Relaxed structures: ZnWO4

In ZnWO4, one Zn atom in 4 was replaced by Ga, Ag or Cd. All runs used one cell of 24 atoms, in which the atoms and the lattice relaxed.

ZnWO4 (P2/c), relaxed in r2SCAN+D3(BJ):
{"group": "P2/c", "cell": {"a": 4.66, "b": 5.701, "c": 4.903, "beta": 90.5}, "sites": [["O", "4g", 0.2434, 0.1229, 0.5968], ["O", "4g", 0.2825, 0.3942, 0.0639], ["W", "2f", 0.5, 0.3167, 0.75], ["Zn", "2e", 0, 0.1789, 0.25]]}

Ga substituting for Zn in ZnWO4 (P2/c), 1 in 4, relaxed in r2SCAN:
24
Lattice="-4.5896 0 -4.9252 4.6921 0 -4.9244 -4.6408 -5.6889 -0.0004" pbc="T T T"
W -2.231 -3.9 -8.619
Zn 0.074 -1.011 -8.62
O -5.659 -4.977 -7.813
O -1.254 -2.268 -7.694
O -3.3 -3.501 -7.041
O 1.166 -0.65 -6.886
Ga -4.577 -4.715 -6.156
W -2.249 -1.799 -6.15
O -1.038 -0.65 -5.426
O 3.566 -0.7 -5.397
O -5.853 -3.501 -5.271
O -1.239 -3.424 -5.224
O 1.382 -2.268 -4.618
O -3.283 -2.235 -4.613
O -8.119 -4.996 -4.453
O -3.494 -4.977 -4.5
W -2.282 -3.856 -3.694
Zn 0.054 -1.011 -3.692
O -5.727 -4.996 -2.935
O -1.281 -2.235 -2.774
O -3.325 -3.424 -2.164
O 1.151 -0.7 -1.99
Zn -4.628 -4.675 -1.232
W -2.315 -1.799 -1.238

Ga substituting for Zn in ZnWO4 (P2/c), 1 in 4, relaxed in PBEsol:
24
Lattice="-4.5855 0 -4.9215 4.6909 0 -4.9235 -4.6382 -5.6831 0.001" pbc="T T T"
W -2.227 -3.886 -8.614
Zn 0.079 -1.005 -8.62
O -5.652 -4.972 -7.818
O -1.245 -2.264 -7.697
O -3.29 -3.488 -7.034
O 1.166 -0.653 -6.887
Ga -4.572 -4.711 -6.152
W -2.244 -1.807 -6.147
O -1.034 -0.653 -5.42
O 3.57 -0.701 -5.397
O -5.854 -3.488 -5.27
O -1.24 -3.423 -5.232
O 1.377 -2.264 -4.609
O -3.281 -2.237 -4.604
O -3.493 -4.972 -4.486
O -8.119 -4.988 -4.446
W -2.28 -3.845 -3.691
Zn 0.052 -1.005 -3.686
O -5.717 -4.988 -2.934
O -1.278 -2.237 -2.778
O -3.319 -3.423 -2.151
O 1.148 -0.701 -1.988
Zn -4.625 -4.678 -1.23
W -2.315 -1.807 -1.235

Ga substituting for Zn in ZnWO4 (P2/c), 1 in 4, relaxed in r2SCAN+D3(BJ):
24
Lattice="-4.5784 0 -4.9164 4.6755 0 -4.9109 -4.6269 -5.6697 -0.0028" pbc="T T T"
W -2.228 -3.888 -8.6
Zn 0.069 -1.006 -8.6
O -5.646 -4.965 -7.796
O -1.251 -2.262 -7.679
O -3.297 -3.486 -7.026
O 1.158 -0.643 -6.872
Ga -4.566 -4.703 -6.145
W -2.247 -1.791 -6.137
O 3.554 -0.691 -5.381
O -1.037 -0.643 -5.413
O -5.836 -3.486 -5.264
O -1.234 -3.411 -5.213
O 1.372 -2.262 -4.605
O -3.28 -2.229 -4.604
O -3.487 -4.965 -4.494
O -8.097 -4.985 -4.448
W -2.277 -3.845 -3.687
Zn 0.052 -1.006 -3.684
O -5.71 -4.985 -2.931
O -1.274 -2.229 -2.77
O -3.32 -3.411 -2.16
O 1.146 -0.691 -1.987
Zn -4.615 -4.662 -1.231
W -2.307 -1.791 -1.236

Ga substituting for Zn in ZnWO4 (P2/c), 1 in 4, relaxed in HSE06:
24
Lattice="-4.5977 0 -4.9113 4.7184 0 -4.9274 -4.6581 -5.7048 0.008" pbc="T T T"
W -2.223 -3.905 -8.605
Zn 0.09 -1.025 -8.612
O -5.671 -4.979 -7.802
O -1.253 -2.281 -7.678
O -3.289 -3.509 -7.033
O 1.188 -0.665 -6.872
Ga -4.583 -4.71 -6.141
W -2.242 -1.807 -6.139
O -1.037 -0.665 -5.427
O 3.579 -0.718 -5.403
O -5.876 -3.509 -5.249
O -1.245 -3.429 -5.211
O 1.404 -2.281 -4.621
O -3.276 -2.246 -4.612
O -3.494 -4.979 -4.48
O -8.131 -4.996 -4.427
W -2.284 -3.861 -3.686
Zn 0.061 -1.025 -3.686
O -5.752 -4.996 -2.928
O -1.292 -2.246 -2.759
O -3.322 -3.429 -2.16
O 1.169 -0.718 -1.984
Zn -4.643 -4.671 -1.222
W -2.325 -1.807 -1.232

Ag substituting for Zn in ZnWO4 (P2/c), 1 in 4, spin-polarized, relaxed in r2SCAN:
24
Lattice="-4.6317 0 -4.8759 4.8379 0 -4.9694 -4.7348 -5.8498 0.0468" pbc="T T T"
Zn 0.177 -1.115 -8.671
W -2.187 -3.961 -8.591
O -5.733 -5.122 -7.857
O -1.173 -2.258 -7.658
O -3.204 -3.452 -7.096
O 1.337 -0.828 -7.034
Ag -4.606 -4.886 -6.107
W -2.245 -1.867 -6.141
O 3.687 -0.721 -5.449
O -1.08 -0.828 -5.273
O -1.263 -3.556 -5.221
O -6.008 -3.452 -5.117
O -3.307 -2.345 -4.605
O 1.43 -2.258 -4.648
O -8.211 -5.06 -4.39
O -3.479 -5.122 -4.356
W -2.29 -3.953 -3.669
Zn 0.081 -1.115 -3.635
O -5.839 -5.06 -2.853
O -1.273 -2.345 -2.732
O -3.317 -3.556 -2.117
O 1.202 -0.721 -1.982
Zn -4.709 -4.753 -1.184
W -2.335 -1.867 -1.196

Ag substituting for Zn in ZnWO4 (P2/c), 1 in 4, spin-polarized, relaxed in PBEsol:
24
Lattice="-4.6102 0 -4.8692 4.8206 0 -4.9674 -4.7154 -5.8329 0.0491" pbc="T T T"
Zn 0.178 -1.092 -8.664
W -2.174 -3.939 -8.582
O -5.708 -5.119 -7.845
O -1.165 -2.256 -7.661
O -3.196 -3.445 -7.078
O 1.328 -0.821 -7.027
Ag -4.584 -4.875 -6.099
W -2.232 -1.872 -6.134
O 3.682 -0.716 -5.449
O -1.065 -0.821 -5.268
O -1.25 -3.542 -5.223
O -5.972 -3.445 -5.12
O -3.295 -2.339 -4.592
O 1.428 -2.256 -4.634
O -3.46 -5.119 -4.353
O -8.183 -5.047 -4.382
W -2.279 -3.928 -3.664
Zn 0.085 -1.092 -3.631
O -5.805 -5.047 -2.848
O -1.263 -2.339 -2.736
O -3.308 -3.542 -2.105
O 1.191 -0.716 -1.977
Zn -4.689 -4.754 -1.18
W -2.326 -1.872 -1.194

Ag substituting for Zn in ZnWO4 (P2/c), 1 in 4, spin-polarized, relaxed in r2SCAN+D3(BJ):
24
Lattice="-4.6192 0 -4.8738 4.8143 0 -4.9572 -4.7167 -5.8173 0.0417" pbc="T T T"
Zn 0.165 -1.094 -8.659
W -2.188 -3.942 -8.581
O -5.717 -5.103 -7.854
O -1.172 -2.245 -7.652
O -3.204 -3.432 -7.088
O 1.324 -0.817 -7.023
Ag -4.595 -4.861 -6.103
W -2.242 -1.855 -6.135
O 3.669 -0.707 -5.441
O -1.08 -0.817 -5.265
O -1.26 -3.538 -5.218
O -5.985 -3.432 -5.117
O -3.304 -2.333 -4.6
O 1.416 -2.245 -4.637
O -3.473 -5.103 -4.351
O -8.187 -5.042 -4.39
W -2.285 -3.932 -3.666
Zn 0.079 -1.094 -3.63
O -5.817 -5.042 -2.858
O -1.267 -2.333 -2.732
O -3.31 -3.538 -2.114
O 1.194 -0.707 -1.974
Zn -4.692 -4.741 -1.187
W -2.328 -1.855 -1.196

Ag substituting for Zn in ZnWO4 (P2/c), 1 in 4, spin-polarized, relaxed in HSE06:
24
Lattice="-4.6383 0 -4.8277 4.8983 0 -4.971 -4.7683 -5.9288 0.0717" pbc="T T T"
Zn 0.223 -1.216 -8.623
W -2.157 -4.002 -8.538
O -5.75 -5.143 -7.764
O -1.153 -2.302 -7.604
O -3.178 -3.492 -7.051
O 1.389 -0.858 -7.001
Ag -4.606 -4.942 -6.053
W -2.229 -1.899 -6.1
O 3.728 -0.77 -5.423
O -1.25 -3.582 -5.17
O -1.064 -0.858 -5.247
O -6.033 -3.492 -5.054
O -3.287 -2.378 -4.578
O 1.478 -2.302 -4.644
O -8.231 -5.089 -4.342
O -3.462 -5.143 -4.341
W -2.287 -3.996 -3.639
Zn 0.102 -1.216 -3.625
O -5.879 -5.089 -2.792
O -1.286 -2.378 -2.7
O -3.324 -3.582 -2.107
O 1.235 -0.77 -1.997
Zn -4.736 -4.745 -1.153
W -2.344 -1.899 -1.177

Cd substituting for Zn in ZnWO4 (P2/c), 1 in 4, relaxed in r2SCAN:
24
Lattice="-4.6851 0 -4.9457 4.8153 0 -4.9678 -4.7502 -5.791 0.011" pbc="T T T"
W -2.261 -3.92 -8.669
Zn 0.102 -1.086 -8.739
O -5.819 -5.122 -8.033
O -1.24 -2.236 -7.724
O -3.277 -3.413 -7.17
O 1.273 -0.784 -7.045
Cd -4.669 -4.768 -6.185
W -2.286 -1.839 -6.185
O 3.653 -0.716 -5.496
O -1.323 -3.532 -5.287
O -1.111 -0.784 -5.347
O -6.061 -3.413 -5.2
O -3.355 -2.322 -4.657
O 1.403 -2.236 -4.668
O -8.265 -5.017 -4.467
O -3.519 -5.122 -4.337
W -2.326 -3.955 -3.712
Zn 0.061 -1.086 -3.653
O -5.888 -5.017 -2.935
O -1.298 -2.322 -2.767
O -3.33 -3.532 -2.137
O 1.195 -0.716 -1.95
Zn -4.734 -4.717 -1.228
W -2.366 -1.839 -1.239

Cd substituting for Zn in ZnWO4 (P2/c), 1 in 4, relaxed in PBEsol:
24
Lattice="-4.671 0 -4.9374 4.8029 0 -4.9614 -4.737 -5.7824 0.012" pbc="T T T"
W -2.253 -3.906 -8.656
Zn 0.101 -1.072 -8.727
O -5.793 -5.115 -8.022
O -1.238 -2.235 -7.723
O -3.272 -3.409 -7.149
O 1.263 -0.785 -7.037
Cd -4.655 -4.77 -6.175
W -2.278 -1.845 -6.176
O 3.651 -0.713 -5.49
O -1.318 -3.524 -5.288
O -1.099 -0.785 -5.336
O -6.038 -3.409 -5.2
O 1.402 -2.235 -4.651
O -3.345 -2.319 -4.64
O -8.247 -5.01 -4.46
O -3.516 -5.115 -4.327
W -2.319 -3.938 -3.706
Zn 0.064 -1.072 -3.646
O -5.865 -5.01 -2.928
O -1.293 -2.319 -2.772
O -3.32 -3.524 -2.124
O 1.185 -0.713 -1.947
Zn -4.72 -4.722 -1.225
W -2.36 -1.845 -1.237

Cd substituting for Zn in ZnWO4 (P2/c), 1 in 4, relaxed in r2SCAN+D3(BJ):
24
Lattice="-4.6725 0 -4.939 4.7972 0 -4.9563 -4.7349 -5.7651 0.0086" pbc="T T T"
W -2.258 -3.905 -8.654
Zn 0.097 -1.074 -8.725
O -5.802 -5.107 -8.021
O -1.235 -2.227 -7.712
O -3.273 -3.396 -7.159
O 1.264 -0.775 -7.035
Cd -4.657 -4.746 -6.176
W -2.28 -1.829 -6.175
O 3.64 -0.704 -5.485
O -1.318 -3.516 -5.28
O -1.108 -0.775 -5.335
O -6.04 -3.396 -5.193
O 1.391 -2.227 -4.657
O -3.35 -2.313 -4.65
O -8.243 -5.003 -4.462
O -3.511 -5.107 -4.331
W -2.321 -3.939 -3.706
Zn 0.059 -1.074 -3.644
O -5.868 -5.003 -2.933
O -1.292 -2.313 -2.763
O -3.324 -3.516 -2.133
O 1.189 -0.704 -1.945
Zn -4.719 -4.703 -1.228
W -2.361 -1.829 -1.237

Cd substituting for Zn in ZnWO4 (P2/c), 1 in 4, relaxed in HSE06:
24
Lattice="-4.6984 0 -4.9285 4.8461 0 -4.9668 -4.7722 -5.8231 0.0191" pbc="T T T"
Zn 0.113 -1.123 -8.716
W -2.257 -3.933 -8.649
O -5.841 -5.127 -8.006
O -1.246 -2.255 -7.703
O -3.27 -3.432 -7.151
O 1.298 -0.803 -7.022
Cd -4.68 -4.786 -6.165
W -2.29 -1.856 -6.169
O 3.67 -0.741 -5.492
O -1.33 -3.542 -5.268
O -1.114 -0.803 -5.348
O -6.089 -3.432 -5.18
O 1.431 -2.255 -4.666
O -3.349 -2.337 -4.646
O -8.286 -5.021 -4.442
O -3.519 -5.127 -4.325
W -2.331 -3.972 -3.701
Zn 0.072 -1.123 -3.653
O -5.92 -5.021 -2.922
O -1.312 -2.337 -2.757
O -3.331 -3.542 -2.135
O 1.213 -0.741 -1.948
Zn -4.754 -4.713 -1.218
W -2.372 -1.856 -1.234
